Crystal record: CdZnFe4O8 (Pmmn)

The starting structure is that of CdCo2O4 (Pmmn), with Co replaced by Fe, and the Cd on one of its sites replaced by Zn.

Method
VASP relaxed the atoms and the lattice in PBE+U, with PBE PAW potentials (O, Fe_pv, Zn, Cd), a 520 eV cutoff, Gaussian smearing of 0.05 eV, U = 5.3 eV on Fe d and 4×2×5 k-points along the computed cell's own vectors. r2SCAN was run once at that geometry, with no U, from the same starting spins. The spins are collinear and spin–orbit coupling is left out, so no moment has an orbital part. An atom's moment is the part within a sphere round it, so the atoms' moments needn't add up to the cell's. In a test, such moments on V to Ni lay typically 0.2 to 0.4 μB from measured ordered moments. In a test, a search of spin orders like the one below ended with antiparallel spins for three in four known antiferromagnets, and with parallel ones for seven in eight ferromagnets.

Computing times, on virtual CPUs of a shared Intel Xeon server
Method | k-points | Work | Runs | Total CPU time
PBE+U (VASP) | 4×2×5 | 1 cell of 28 atoms, relaxed | 6 | 5.3 h
r2SCAN (VASP) | 4×2×5 | 1 cell of 28 atoms, fixed geometry | 1 | 2.1 h
A total includes any relaxation, mostly from another method's geometry, and further runs for band edges, spin states, other properties or references, whose cells and meshes can differ.

A machine-learned potential finds that the relaxed structure, once disturbed, distorts and gains about 27 meV per atom or more. The PBE+U formation energy is against the pure elements, each relaxed by the same method but with no U on Fe. It includes the fitted corrections of Wang et al. (2021) that the Materials Project uses: −0.687 eV for each O and −2.256 eV for each Fe. In a test on known compounds, such values lay typically 0.05 eV per atom from measured enthalpies, and over 0.18 in one case of ten. It doesn't show whether the crystal is stable against other compounds.

Structure
The crystal is orthorhombic (Pmmn). Its 28-atom cell in fractional coordinates:
a, b, c = 6.02, 10.666, 5.195 Å; α, β, γ = 90°, 90°, 90°
O 0.7487 0.6412 0.1731
O 0.7487 0.3588 0.1731
O 0.2513 0.3588 0.1731
O 0.2513 0.6412 0.1731
O 0 0.8556 0.3495
O 0 0.1444 0.3495
O 0.5 0.8392 0.3121
O 0.5 0.1608 0.3121
O 0 0.3392 0.6879
O 0 0.6608 0.6879
O 0.5 0.3556 0.6505
O 0.5 0.6444 0.6505
O 0.7513 0.8588 0.8269
O 0.7513 0.1412 0.8269
O 0.2487 0.8588 0.8269
O 0.2487 0.1412 0.8269
Fe 0 0.7744 0.0033
Fe 0.5 0.7256 0.9967
Fe 0 0.2256 0.0033
Fe 0.5 0.2744 0.9967
Fe 0.75 0.75 0.5
Fe 0.75 0.25 0.5
Fe 0.25 0.75 0.5
Fe 0.25 0.25 0.5
Zn 0.5 0.5 0.3832
Zn 0 0 0.6168
Cd 0.5 0 0.0231
Cd 0 0.5 0.9769

Spin moments in μB, in the same order of atoms:
PBE+U: 0.08 −0.08 −0.08 0.08 −0.08 0.08 −0.08 0.08 0.08 −0.08 0.08 −0.08 0.08 −0.08 0.08 −0.08 4.24 4.24 −4.24 −4.24 −4.28 4.28 −4.28 4.28 0.00 0.00 0.00 0.00
r2SCAN: 0.11 −0.11 −0.11 0.11 −0.08 0.08 −0.11 0.11 0.11 −0.11 0.08 −0.08 0.11 −0.11 0.11 −0.11 4.05 4.05 −4.05 −4.05 −4.10 4.10 −4.10 4.10 0.00 0.00 0.00 0.00

Results
Net spin moment of the 28-atom cell: PBE+U gives 0.00 μB, r2SCAN gives 0.00 μB
Formation energy: PBE+U gives −1.562 eV/atom
Volume: PBE+U gives 11.91 Å³ per atom

In PBE+U the state given has antiparallel spins that cancel, and a gap at the computed k-points. Its spins started with sizes of 5 μB on Fe. The crystal was first relaxed from a start with parallel spins, and two other patterns of signs were then tried at that geometry. The lower lay 13 meV per atom of Fe below the first state, so it was relaxed in its turn and is the one given. The first had parallel spins, with a net moment of 40.00 μB for this cell. An order that wasn't tried may lie lower. The relaxation kept the symmetry of the atoms and their starting spins. Any distortions of under 0.02 Å were then averaged out.